Relaxed structures: ScZr12Zn3

In ScZr12Zn3, one Zr atom in 24 (site 3 of 5) was replaced by Hf or W. All runs used one cell of 32 atoms, in which the atoms and the lattice relaxed.

ScZr12Zn3 (P4/mmm), relaxed in r2SCAN:
{"group": "P4/mmm", "cell": {"a": 4.389, "c": 17.61}, "sites": [["Sc", "1a", 0, 0, 0], ["Zn", "1b", 0, 0, 0.5], ["Zn", "2g", 0, 0, 0.2569], ["Zr", "1c", 0.5, 0.5, 0], ["Zr", "1d", 0.5, 0.5, 0.5], ["Zr", "2h", 0.5, 0.5, 0.2576], ["Zr", "4i", 0, 0.5, 0.1322], ["Zr", "4i", 0, 0.5, 0.378]]}

ScZr12Zn3 (P4/mmm), relaxed in PBEsol:
{"group": "P4/mmm", "cell": {"a": 4.335, "c": 17.333}, "sites": [["Sc", "1a", 0, 0, 0], ["Zn", "1b", 0, 0, 0.5], ["Zn", "2g", 0, 0, 0.2562], ["Zr", "1c", 0.5, 0.5, 0], ["Zr", "1d", 0.5, 0.5, 0.5], ["Zr", "2h", 0.5, 0.5, 0.2568], ["Zr", "4i", 0, 0.5, 0.1316], ["Zr", "4i", 0, 0.5, 0.3777]]}

ScZr12Zn3 (P4/mmm), relaxed in HSE06:
{"group": "P4/mmm", "cell": {"a": 4.4, "c": 17.643}, "sites": [["Sc", "1a", 0, 0, 0], ["Zn", "1b", 0, 0, 0.5], ["Zn", "2g", 0, 0, 0.2567], ["Zr", "1c", 0.5, 0.5, 0], ["Zr", "1d", 0.5, 0.5, 0.5], ["Zr", "2h", 0.5, 0.5, 0.258], ["Zr", "4i", 0, 0.5, 0.1318], ["Zr", "4i", 0, 0.5, 0.3779]]}

Hf substituting for Zr (site 3 of 5) in ScZr12Zn3 (P4/mmm), 1 in 24, relaxed in r2SCAN:
{"group": "I4mm", "cell": {"a": 6.205, "c": 35.197}, "sites": [["Hf", "2a", 0, 0, 0.1285], ["Sc", "4b", 0, 0.5, 0.0001], ["Zn", "4b", 0, 0.5, 0.1284], ["Zn", "4b", 0, 0.5, 0.2499], ["Zn", "4b", 0, 0.5, 0.3716], ["Zr", "2a", 0, 0, 0.2506], ["Zr", "2a", 0, 0, 0.3706], ["Zr", "2a", 0, 0, 0.5007], ["Zr", "2a", 0, 0, 0.6289], ["Zr", "2a", 0, 0, 0.7492], ["Zr", "2a", 0, 0, 0.8717], ["Zr", "2a", 0, 0, 0.9992], ["Zr", "8c", 0.2486, 0.2486, 0.1888], ["Zr", "8c", 0.2488, 0.2488, 0.811], ["Zr", "8c", 0.2489, 0.2489, 0.434], ["Zr", "8c", 0.249, 0.249, 0.0664]]}

Hf substituting for Zr (site 3 of 5) in ScZr12Zn3 (P4/mmm), 1 in 24, relaxed in PBEsol:
{"group": "I4mm", "cell": {"a": 6.13, "c": 34.65}, "sites": [["Hf", "2a", 0, 0, 0.1282], ["Sc", "4b", 0, 0.5, 0.0001], ["Zn", "4b", 0, 0.5, 0.1281], ["Zn", "4b", 0, 0.5, 0.2499], ["Zn", "4b", 0, 0.5, 0.3719], ["Zr", "2a", 0, 0, 0.2503], ["Zr", "2a", 0, 0, 0.3714], ["Zr", "2a", 0, 0, 0.5003], ["Zr", "2a", 0, 0, 0.6285], ["Zr", "2a", 0, 0, 0.7495], ["Zr", "2a", 0, 0, 0.8719], ["Zr", "2a", 0, 0, 0.9996], ["Zr", "8c", 0.2491, 0.2491, 0.1887], ["Zr", "8c", 0.2493, 0.2493, 0.0661], ["Zr", "8c", 0.2493, 0.2493, 0.8111], ["Zr", "8c", 0.2494, 0.2494, 0.4342]]}

Hf substituting for Zr (site 3 of 5) in ScZr12Zn3 (P4/mmm), 1 in 24, relaxed in HSE06:
{"group": "I4mm", "cell": {"a": 6.221, "c": 35.287}, "sites": [["Hf", "2a", 0, 0, 0.1286], ["Sc", "4b", 0, 0.5, 0.5], ["Zn", "4b", 0, 0.5, 0.1283], ["Zn", "4b", 0, 0.5, 0.25], ["Zn", "4b", 0, 0.5, 0.3717], ["Zr", "2a", 0, 0, 0.2509], ["Zr", "2a", 0, 0, 0.3702], ["Zr", "2a", 0, 0, 0.501], ["Zr", "2a", 0, 0, 0.6292], ["Zr", "2a", 0, 0, 0.749], ["Zr", "2a", 0, 0, 0.8718], ["Zr", "2a", 0, 0, 0.9988], ["Zr", "8c", 0.2483, 0.2483, 0.8111], ["Zr", "8c", 0.2484, 0.2484, 0.1889], ["Zr", "8c", 0.2488, 0.2488, 0.4342], ["Zr", "8c", 0.2493, 0.2493, 0.066]]}

W substituting for Zr (site 3 of 5) in ScZr12Zn3 (P4/mmm), 1 in 24, relaxed in r2SCAN:
{"group": "I4mm", "cell": {"a": 6.233, "c": 34.523}, "sites": [["Sc", "4b", 0, 0.5, 0.0015], ["W", "2a", 0, 0, 0.1295], ["Zn", "4b", 0, 0.5, 0.1282], ["Zn", "4b", 0, 0.5, 0.248], ["Zn", "4b", 0, 0.5, 0.3717], ["Zr", "2a", 0, 0, 0.2491], ["Zr", "2a", 0, 0, 0.3697], ["Zr", "2a", 0, 0, 0.5049], ["Zr", "2a", 0, 0, 0.6283], ["Zr", "2a", 0, 0, 0.7476], ["Zr", "2a", 0, 0, 0.8723], ["Zr", "2a", 0, 0, 0.9993], ["Zr", "8c", 0.2432, 0.2432, 0.0697], ["Zr", "8c", 0.2451, 0.2451, 0.1856], ["Zr", "8c", 0.2474, 0.2474, 0.4348], ["Zr", "8c", 0.2478, 0.2478, 0.81]]}

W substituting for Zr (site 3 of 5) in ScZr12Zn3 (P4/mmm), 1 in 24, relaxed in PBEsol:
{"group": "I4mm", "cell": {"a": 6.163, "c": 33.937}, "sites": [["Sc", "4b", 0, 0.5, 0.0014], ["W", "2a", 0, 0, 0.1286], ["Zn", "4b", 0, 0.5, 0.1279], ["Zn", "4b", 0, 0.5, 0.2481], ["Zn", "4b", 0, 0.5, 0.3719], ["Zr", "2a", 0, 0, 0.0003], ["Zr", "2a", 0, 0, 0.249], ["Zr", "2a", 0, 0, 0.3706], ["Zr", "2a", 0, 0, 0.5042], ["Zr", "2a", 0, 0, 0.6283], ["Zr", "2a", 0, 0, 0.7476], ["Zr", "2a", 0, 0, 0.8724], ["Zr", "8c", 0.2442, 0.2442, 0.0692], ["Zr", "8c", 0.2452, 0.2452, 0.1855], ["Zr", "8c", 0.2481, 0.2481, 0.4351], ["Zr", "8c", 0.2484, 0.2484, 0.8102]]}

W substituting for Zr (site 3 of 5) in ScZr12Zn3 (P4/mmm), 1 in 24, relaxed in HSE06:
{"group": "I4mm", "cell": {"a": 6.241, "c": 34.656}, "sites": [["Sc", "4b", 0, 0.5, 0.0015], ["W", "2a", 0, 0, 0.1304], ["Zn", "4b", 0, 0.5, 0.1281], ["Zn", "4b", 0, 0.5, 0.248], ["Zn", "4b", 0, 0.5, 0.3718], ["Zr", "2a", 0, 0, 0.2489], ["Zr", "2a", 0, 0, 0.3692], ["Zr", "2a", 0, 0, 0.5054], ["Zr", "2a", 0, 0, 0.6278], ["Zr", "2a", 0, 0, 0.7482], ["Zr", "2a", 0, 0, 0.8724], ["Zr", "2a", 0, 0, 0.9983], ["Zr", "8c", 0.2432, 0.2432, 0.0697], ["Zr", "8c", 0.2456, 0.2456, 0.1854], ["Zr", "8c", 0.2472, 0.2472, 0.435], ["Zr", "8c", 0.2473, 0.2473, 0.8101]]}
